Relaxed structures: PbS

In PbS, a fraction x of the S atoms was replaced by Te. Every composition used one cell of 8 atoms with 4 of these sites, and the atoms and the lattice relaxed.

PbS (Fm-3m), relaxed in PBE (VASP):
{"group": "Fm-3m", "cell": {"a": 6.012}, "sites": [["Pb", "4b", 0, 0, 0.5], ["S", "4a", 0, 0, 0]]}

Pb4TeS3 (Pm-3m), unstable to distortion according to a learned potential, relaxed in PBE (VASP):
{"group": "Pm-3m", "cell": {"a": 6.179}, "sites": [["Pb", "1a", 0, 0, 0], ["Pb", "3c", 0, 0.5, 0.5], ["S", "3d", 0, 0, 0.5], ["Te", "1b", 0.5, 0.5, 0.5]]}

Pb4TeS3 (Pm-3m), unstable to distortion according to a learned potential, relaxed in rev-vdW-DF2 (CP2K):
{"group": "Pm-3m", "cell": {"a": 6.219}, "sites": [["Pb", "1a", 0, 0, 0], ["Pb", "3c", 0, 0.5, 0.5], ["S", "3d", 0, 0, 0.5], ["Te", "1b", 0.5, 0.5, 0.5]]}

Pb2TeS (P4/mmm), relaxed in PBE (VASP):
{"group": "P4/mmm", "cell": {"a": 4.47, "c": 6.332}, "sites": [["Pb", "1a", 0, 0, 0], ["Pb", "1d", 0.5, 0.5, 0.5], ["S", "1b", 0, 0, 0.5], ["Te", "1c", 0.5, 0.5, 0]]}

Pb2TeS (P4/mmm), relaxed in rev-vdW-DF2 (CP2K):
{"group": "P4/mmm", "cell": {"a": 4.496, "c": 6.369}, "sites": [["Pb", "1a", 0, 0, 0], ["Pb", "1d", 0.5, 0.5, 0.5], ["S", "1b", 0, 0, 0.5], ["Te", "1c", 0.5, 0.5, 0]]}

Pb4Te3S (Pm-3m), unstable to distortion according to a learned potential, relaxed in PBE (VASP):
{"group": "Pm-3m", "cell": {"a": 6.454}, "sites": [["Pb", "1b", 0.5, 0.5, 0.5], ["Pb", "3d", 0, 0, 0.5], ["S", "1a", 0, 0, 0], ["Te", "3c", 0, 0.5, 0.5]]}

Pb4Te3S (Pm-3m), unstable to distortion according to a learned potential, relaxed in rev-vdW-DF2 (CP2K):
{"group": "Pm-3m", "cell": {"a": 6.488}, "sites": [["Pb", "1b", 0.5, 0.5, 0.5], ["Pb", "3d", 0, 0, 0.5], ["S", "1a", 0, 0, 0], ["Te", "3c", 0, 0.5, 0.5]]}
